Crystal record: Cs2Fe2As2O7 (Imm2)

The starting structure is that of Cs2Al2As2O7 (Imm2), with Al replaced by Fe.

VASP relaxed the atoms and the lattice in PBE+U, with PBE PAW potentials (O, Fe_pv, As, Cs_sv), a 520 eV cutoff, Gaussian smearing of 0.05 eV, U = 5.3 eV on Fe d and 3×3×3 k-points along the computed cell's own vectors. r2SCAN was run once at that geometry, with no U, from the same starting spins. The spins are collinear and spin–orbit coupling is left out, so no moment has an orbital part. An atom's moment is the part within a sphere round it, so the atoms' moments needn't add up to the cell's. In a test, such moments on V to Ni lay typically 0.2 to 0.4 μB from measured ordered moments. In a test, a search of spin orders like the one below ended with antiparallel spins for three in four known antiferromagnets, and with parallel ones for seven in eight ferromagnets.

Computing times, on virtual CPUs of a shared Intel Xeon server
Method | k-points | Work | Runs | Total CPU time
PBE+U (VASP) | 3×3×3 | 1 cell of 26 atoms, relaxed | 9 | 6.2 h
r2SCAN (VASP) | 3×3×3 | 1 cell of 26 atoms, fixed geometry | 1 | 84 min
A total includes any relaxation, mostly from another method's geometry, and further runs for band edges, spin states, other properties or references, whose cells and meshes can differ.

The PBE+U formation energy is against the pure elements, each relaxed by the same method but with no U on Fe. It includes the fitted corrections of Wang et al. (2021) that the Materials Project uses: −0.687 eV for each O and −2.256 eV for each Fe. In a test on known compounds, such values lay typically 0.05 eV per atom from measured enthalpies, and over 0.18 in one case of ten. It doesn't show whether the crystal is stable against other compounds.

Net spin moment of the 26-atom cell: PBE+U gives 0.00 μB, r2SCAN gives 0.00 μB
Formation energy: PBE+U gives −1.829 eV/atom
Volume: PBE+U gives 21.35 Å³ per atom

In PBE+U the state given has antiparallel spins that cancel, and a gap at the computed k-points. Its spins started with sizes of 5 μB on Fe. The cell was doubled to hold this order. The crystal was first relaxed from a start with parallel spins, and two other patterns of signs were then tried at that geometry. The lower lay 104 meV per atom of Fe below the first state, so it was relaxed in its turn and is the one given. The first had parallel spins, with a net moment of 20.00 μB for this cell. An order that wasn't tried may lie lower. The relaxation kept the symmetry of the atoms and their starting spins. Any distortions of under 0.02 Å were then averaged out.

The crystal is orthorhombic (Imm2). Its 26-atom cell in extended XYZ format, in Å:
26
Lattice="-2.8707 5.0522 4.7843 2.8707 -5.0522 4.7843 8.6122 5.0522 -4.7843" pbc="T T T"
O 4.232 2.73 -0.042
O 0 0 9.499
O 5.741 -1.664 2.48
O 4.38 -2.322 4.743
O 7.251 7.374 -0.042
O 1.361 2.322 4.743
O 0 1.664 2.48
O 1.361 -2.322 4.743
O 2.871 5.052 4.714
O 8.612 3.388 -2.304
O 7.251 2.73 -0.042
O 4.38 2.322 4.743
O 7.103 2.322 4.743
O 5.741 1.664 2.48
Fe 2.871 3.325 5.364
Fe 2.871 -3.325 5.364
Fe 5.741 8.377 0.58
Fe 5.741 1.728 0.58
As 2.871 2.103 -1.053
As 0 2.949 3.732
As 8.612 2.103 -1.053
As 5.741 2.949 3.732
Cs 0 0 6.374
Cs 2.871 0 2.951
Cs 2.871 5.052 1.589
Cs 5.741 5.052 -1.833

Spin moments in μB, in the same order of atoms:
PBE+U: −0.10 0.00 0.11 0.11 −0.10 0.11 0.11 0.10 0.00 −0.11 −0.11 0.10 −0.11 −0.11 4.18 4.18 −4.18 −4.18 0.01 0.01 −0.01 −0.01 0.00 0.00 0.00 0.00
r2SCAN: −0.13 0.00 0.14 0.14 −0.13 0.14 0.14 0.13 0.00 −0.14 −0.14 0.13 −0.14 −0.14 3.95 3.95 −3.95 −3.95 0.01 0.01 −0.01 −0.01 0.00 0.00 0.00 0.00